Relaxed structures: HfIr4Al3

In HfIr4Al3, every Ir atom was replaced by Ni, Cu or Au. Each began in the structure of HfIr4Al3, and the atoms and the lattice relaxed within its symmetry.

HfIr4Al3 (P4/mmm), relaxed in LDA (Quantum ESPRESSO):
{"group": "P4/mmm", "cell": {"a": 4.134, "c": 6.598}, "sites": [["Al", "1b", 0, 0, 0.5], ["Al", "1c", 0.5, 0.5, 0], ["Al", "1d", 0.5, 0.5, 0.5], ["Hf", "1a", 0, 0, 0], ["Ir", "4i", 0, 0.5, 0.2652]]}

HfIr4Al3 (P4/mmm), relaxed in MS-B86bl (VASP):
{"group": "P4/mmm", "cell": {"a": 4.173, "c": 6.636}, "sites": [["Al", "1b", 0, 0, 0.5], ["Al", "1c", 0.5, 0.5, 0], ["Al", "1d", 0.5, 0.5, 0.5], ["Hf", "1a", 0, 0, 0], ["Ir", "4i", 0, 0.5, 0.2643]]}

HfNi4Al3 (P4/mmm), relaxed in LDA (Quantum ESPRESSO):
{"group": "P4/mmm", "cell": {"a": 4.12, "c": 5.848}, "sites": [["Al", "1b", 0, 0, 0.5], ["Al", "1c", 0.5, 0.5, 0], ["Al", "1d", 0.5, 0.5, 0.5], ["Hf", "1a", 0, 0, 0], ["Ni", "4i", 0, 0.5, 0.2638]]}

HfNi4Al3 (P4/mmm), relaxed in MS-B86bl (VASP):
{"group": "P4/mmm", "cell": {"a": 4.182, "c": 5.919}, "sites": [["Al", "1b", 0, 0, 0.5], ["Al", "1c", 0.5, 0.5, 0], ["Al", "1d", 0.5, 0.5, 0.5], ["Hf", "1a", 0, 0, 0], ["Ni", "4i", 0, 0.5, 0.2625]]}

HfCu4Al3 (P4/mmm), relaxed in LDA (Quantum ESPRESSO):
{"group": "P4/mmm", "cell": {"a": 4.071, "c": 6.421}, "sites": [["Al", "1b", 0, 0, 0.5], ["Al", "1c", 0.5, 0.5, 0], ["Al", "1d", 0.5, 0.5, 0.5], ["Cu", "4i", 0, 0.5, 0.2695], ["Hf", "1a", 0, 0, 0]]}

HfCu4Al3 (P4/mmm), relaxed in r2SCAN (our DFT code):
{"group": "P4/mmm", "cell": {"a": 4.132, "c": 6.496}, "sites": [["Al", "1b", 0, 0, 0.5], ["Al", "1c", 0.5, 0.5, 0], ["Al", "1d", 0.5, 0.5, 0.5], ["Cu", "4i", 0, 0.5, 0.2703], ["Hf", "1a", 0, 0, 0]]}

HfCu4Al3 (P4/mmm), relaxed in MS-B86bl (VASP):
{"group": "P4/mmm", "cell": {"a": 4.158, "c": 6.468}, "sites": [["Al", "1b", 0, 0, 0.5], ["Al", "1c", 0.5, 0.5, 0], ["Al", "1d", 0.5, 0.5, 0.5], ["Cu", "4i", 0, 0.5, 0.2672], ["Hf", "1a", 0, 0, 0]]}

HfAu4Al3 (P4/mmm), unstable to distortion according to a learned potential, relaxed in LDA (Quantum ESPRESSO):
{"group": "P4/mmm", "cell": {"a": 4.347, "c": 6.884}, "sites": [["Al", "1b", 0, 0, 0.5], ["Al", "1c", 0.5, 0.5, 0], ["Al", "1d", 0.5, 0.5, 0.5], ["Au", "4i", 0, 0.5, 0.2648], ["Hf", "1a", 0, 0, 0]]}

HfAu4Al3 (P4/mmm), unstable to distortion according to a learned potential, relaxed in r2SCAN (our DFT code):
{"group": "P4/mmm", "cell": {"a": 4.398, "c": 6.988}, "sites": [["Al", "1b", 0, 0, 0.5], ["Al", "1c", 0.5, 0.5, 0], ["Al", "1d", 0.5, 0.5, 0.5], ["Au", "4i", 0, 0.5, 0.2649], ["Hf", "1a", 0, 0, 0]]}

HfAu4Al3 (P4/mmm), unstable to distortion according to a learned potential, relaxed in MS-B86bl (VASP):
{"group": "P4/mmm", "cell": {"a": 4.4, "c": 6.922}, "sites": [["Al", "1b", 0, 0, 0.5], ["Al", "1c", 0.5, 0.5, 0], ["Al", "1d", 0.5, 0.5, 0.5], ["Au", "4i", 0, 0.5, 0.2643], ["Hf", "1a", 0, 0, 0]]}

HfCu4Al3 (P4/mmm), held on the lattice of HfIr4Al3, relaxed in PBEsol (our DFT code):
{"group": "P4/mmm", "cell": {"a": 4.163, "c": 6.644}, "sites": [["Al", "1b", 0, 0, 0.5], ["Al", "1c", 0.5, 0.5, 0], ["Al", "1d", 0.5, 0.5, 0.5], ["Cu", "4i", 0, 0.5, 0.2688], ["Hf", "1a", 0, 0, 0]]}

HfCu4Al3 (P4/mmm), held on the lattice of HfIr4Al3, relaxed in LDA (Quantum ESPRESSO):
{"group": "P4/mmm", "cell": {"a": 4.134, "c": 6.598}, "sites": [["Al", "1b", 0, 0, 0.5], ["Al", "1c", 0.5, 0.5, 0], ["Al", "1d", 0.5, 0.5, 0.5], ["Cu", "4i", 0, 0.5, 0.2686], ["Hf", "1a", 0, 0, 0]]}

HfCu4Al3 (P4/mmm), held on the lattice of HfIr4Al3, relaxed in r2SCAN (our DFT code):
{"group": "P4/mmm", "cell": {"a": 4.179, "c": 6.645}, "sites": [["Al", "1b", 0, 0, 0.5], ["Al", "1c", 0.5, 0.5, 0], ["Al", "1d", 0.5, 0.5, 0.5], ["Cu", "4i", 0, 0.5, 0.2698], ["Hf", "1a", 0, 0, 0]]}

HfCu4Al3 (P4/mmm), held on the lattice of HfIr4Al3, relaxed in MS-B86bl (VASP):
{"group": "P4/mmm", "cell": {"a": 4.173, "c": 6.636}, "sites": [["Al", "1b", 0, 0, 0.5], ["Al", "1c", 0.5, 0.5, 0], ["Al", "1d", 0.5, 0.5, 0.5], ["Cu", "4i", 0, 0.5, 0.2674], ["Hf", "1a", 0, 0, 0]]}
